Relaxed structures: MgTi2C

Films of MgTi2C with (11-20) faces were cut to different thicknesses. Each has the bulk's composition, and bare surfaces. Indices refer to the conventional cell of the ordered crystal (R3m). The in-plane lattice was held at the bulk's, and all atoms relaxed.

The (11-20) surface of MgTi2C (R3m), 4.6 Å film, relaxed in r2SCAN:
12
Lattice="7.6735 0.0034 0 -1.2495 5.2105 0 0 0 16.0746" pbc="T T F"
Mg 7.013 2.675 6.528
C 3.022 3.447 6.538
Ti 5.006 0.097 6.685
Ti 2.25 1.607 6.674
Mg 0.002 0.043 8.037
C 3.634 0.856 8.037
Ti 4.331 2.877 8.037
Ti 1.685 4.036 8.037
Ti 5.006 0.097 9.39
Ti 2.25 1.607 9.401
Mg 7.013 2.675 9.547
C 3.022 3.447 9.536

The (11-20) surface of MgTi2C (R3m), 4.6 Å film, relaxed in PBEsol:
12
Lattice="7.6081 -0.0014 0 -1.242 5.1794 0 0 0 16.0746" pbc="T T F"
Mg 6.945 2.68 6.497
C 2.984 3.415 6.553
Ti 4.949 0.098 6.685
Ti 2.262 1.565 6.663
Mg 0.002 0.081 8.037
C 3.605 0.839 8.037
Ti 4.301 2.847 8.037
Ti 1.655 4.011 8.037
Ti 4.949 0.098 9.389
Ti 2.262 1.565 9.411
C 2.984 3.415 9.521
Mg 6.945 2.68 9.577

The (11-20) surface of MgTi2C (R3m), 6.1 Å film, relaxed in r2SCAN:
16
Lattice="7.6735 0.0034 0 -1.2495 5.2105 0 0 0 17.6119" pbc="T T F"
Ti 4.962 0.1 6.594
Ti 2.316 1.643 6.555
Mg -0.619 2.586 6.615
C 2.998 3.474 6.552
C 3.623 0.868 7.93
Mg 7.658 0.017 7.956
Ti 4.303 2.895 8.118
Ti 1.691 4.06 8.109
Ti 4.928 0.29 9.494
Ti 2.316 1.455 9.503
Mg 7.033 2.622 9.656
C 2.998 3.473 9.682
Ti 4.337 2.705 11.018
Mg -1.244 5.191 10.997
C 3.623 0.868 11.06
Ti 1.691 4.248 11.057

The (11-20) surface of MgTi2C (R3m), 6.1 Å film, relaxed in PBEsol:
16
Lattice="7.6081 -0.0014 0 -1.242 5.1794 0 0 0 17.6119" pbc="T T F"
Ti 4.912 0.103 6.609
Ti 2.31 1.603 6.571
Mg 6.984 2.591 6.588
C 2.965 3.444 6.564
Mg 7.594 0.03 7.959
C 3.594 0.856 7.956
Ti 4.269 2.871 8.115
Ti 1.672 4.03 8.108
Ti 4.89 0.281 9.497
Ti 2.293 1.44 9.504
Mg 6.973 2.62 9.653
C 2.973 3.446 9.656
Mg 7.605 0.002 11.024
C 3.586 0.854 11.047
Ti 4.291 2.693 11.003
Ti 1.689 4.193 11.041

The (11-20) surface of MgTi2C (R3m), 7.7 Å film, relaxed in r2SCAN:
20
Lattice="7.6735 0.0034 0 -1.2495 5.2105 0 0 0 19.1492" pbc="T T F"
Ti 2.317 1.641 6.54
Mg 7.053 2.57 6.548
Ti 4.963 0.121 6.593
C 3.011 3.479 6.551
Mg 7.661 0.01 8.013
C 3.618 0.867 7.951
Ti 4.316 2.882 8.079
Ti 1.684 4.066 8.068
Ti 4.902 0.278 9.575
Ti 2.333 1.464 9.575
Mg 7.04 2.623 9.575
C 2.997 3.474 9.575
Mg 7.661 0.01 11.136
Ti 4.316 2.882 11.07
Ti 1.684 4.066 11.081
C 3.618 0.867 11.198
Ti 4.963 0.121 12.556
Ti 2.317 1.641 12.61
Mg 7.053 2.57 12.601
C 3.011 3.479 12.598

The (11-20) surface of MgTi2C (R3m), 7.7 Å film, relaxed in PBEsol:
20
Lattice="7.6081 -0.0014 0 -1.242 5.1794 0 0 0 19.1492" pbc="T T F"
Mg 6.977 2.572 6.523
Ti 4.916 0.122 6.619
Ti 2.306 1.6 6.576
C 2.976 3.449 6.566
Mg 7.597 0.024 8.014
C 3.594 0.858 7.984
Ti 4.279 2.863 8.077
Ti 1.665 4.036 8.066
Ti 4.864 0.267 9.575
Ti 2.313 1.452 9.575
Mg -0.625 2.607 9.575
C 2.97 3.447 9.575
Mg 7.597 0.024 11.135
Ti 4.279 2.863 11.073
Ti 1.665 4.036 11.083
C 3.594 0.858 11.165
Ti 4.916 0.122 12.53
Ti 2.306 1.6 12.573
Mg 6.977 2.572 12.627
C 2.976 3.449 12.583

The (11-20) surface of MgTi2C (R3m), 9.2 Å film, relaxed in r2SCAN:
24
Lattice="7.6735 0.0034 0 -1.2495 5.2105 0 0 0 20.6865" pbc="T T F"
Ti 2.33 1.637 6.534
C 3.019 3.478 6.541
Ti 4.951 0.126 6.584
Mg 7.058 2.558 6.581
Mg 7.661 0.012 7.995
C 3.622 0.872 7.956
Ti 4.316 2.892 8.077
Ti 1.684 4.06 8.057
Ti 4.903 0.269 9.546
Ti 2.331 1.477 9.542
Mg 7.045 2.609 9.626
C 2.989 3.477 9.588
Mg 7.67 0.004 11.061
C 3.614 0.872 11.098
Ti 4.278 2.874 11.141
Ti 1.706 4.083 11.145
Ti 4.941 0.287 12.609
Ti 2.309 1.455 12.63
Mg 7.037 2.618 12.692
C 2.997 3.477 12.73
C 3.644 0.872 14.146
Ti 4.326 2.732 14.103
Mg 6.433 5.163 14.106
Ti 1.705 4.242 14.153

The (11-20) surface of MgTi2C (R3m), 9.2 Å film, relaxed in PBEsol:
24
Lattice="7.6081 -0.0014 0 -1.242 5.1794 0 0 0 20.6865" pbc="T T F"
Ti 4.906 0.126 6.615
Ti 2.314 1.598 6.573
Mg 6.984 2.565 6.558
C 2.984 3.447 6.563
Mg 7.597 0.025 8.001
C 3.595 0.862 7.989
Ti 4.279 2.87 8.085
Ti 1.666 4.033 8.069
Ti 4.865 0.262 9.547
Ti 2.311 1.463 9.544
Mg -0.621 2.592 9.624
C 2.965 3.451 9.593
Mg 0 0.002 11.063
C 3.586 0.862 11.094
Ti 4.244 2.851 11.139
Ti 1.69 4.053 11.142
Ti 4.9 0.28 12.602
Ti 2.287 1.443 12.618
Mg 6.976 2.615 12.686
C 2.974 3.452 12.698
C 3.605 0.857 14.124
Ti 4.285 2.715 14.072
Ti 1.693 4.188 14.113
Mg 6.363 5.154 14.129
